Relaxed structures: GaVC2

The amount of W in GaVC2 was varied, by putting it in place of one V atom (site 3 of 5) in cells of 40 and 20 atoms. In each cell the atoms and the lattice relaxed.

W substituting for V (site 3 of 5) in GaVC2 (Cm), 10% W, relaxed in PBEsol:
40
Lattice="-3.2887 0.3454 -5.5774 -3.2851 -0.3483 5.5751 1.6492 12.9995 0.027" pbc="T T T"
C -1.637 10.572 -3.932
Ga -1.638 12.595 -3.682
C -3.283 7.809 -3.147
Ga -3.295 9.842 -3.054
C -3.292 13.07 -2.68
C 0.015 13.072 -2.678
Ga -1.642 2.121 -2.584
C -1.642 5.424 -2.403
V -1.642 7.226 -2.249
C -3.287 2.709 -1.575
Ga -3.285 4.717 -1.509
C -3.258 10.491 -1.084
C -0.02 10.493 -1.083
V -3.273 12.458 -0.954
V -0.002 12.46 -0.953
C -4.928 7.838 -0.358
C -1.642 7.843 -0.347
W -4.925 9.84 -0.217
V -1.637 9.819 -0.197
C -3.289 0.022 -0.096
V 0.003 1.95 0.116
V -3.285 1.971 0.118
C -3.285 5.327 0.397
C -0.002 5.331 0.397
V -3.273 7.128 0.52
V -0.009 7.131 0.521
C -4.935 2.489 1.051
C -1.636 2.486 1.052
Ga -4.932 4.541 1.243
Ga -1.642 4.534 1.24
C -1.636 10.207 1.589
Ga -1.636 12.22 1.857
C -3.281 7.462 2.43
Ga -3.266 9.495 2.522
Ga -1.643 1.773 2.994
C -1.642 5.067 3.171
V -1.64 6.868 3.312
C -3.286 2.358 4.007
Ga -3.287 4.368 4.068
C -1.637 12.632 5.513

W substituting for V (site 3 of 5) in GaVC2 (Cm), 20% W, relaxed in PBEsol:
20
Lattice="-3.2998 0.0016 0.0006 0.0008 0.332 -5.5938 1.6562 -13.0147 -0.062" pbc="T T T"
V -1.644 -10.721 -5.526
C -1.643 -7.356 -5.248
V -1.646 -5.555 -5.12
C 0.006 -10.194 -4.591
Ga 0.006 -8.143 -4.402
C 0.001 -2.426 -3.982
Ga 0 -0.401 -3.709
C -1.649 -5.203 -3.208
Ga -1.649 -3.176 -3.114
C -1.649 0.078 -2.695
Ga 0.006 -10.884 -2.638
C 0.005 -7.607 -2.468
V 0.003 -5.804 -2.328
C -1.643 -10.308 -1.626
Ga -1.645 -8.297 -1.565
C -1.65 -2.499 -1.135
V -1.65 -0.52 -0.966
C 0.003 -5.182 -0.415
W -0.001 -3.178 -0.252
C -3.298 0.003 -0.073
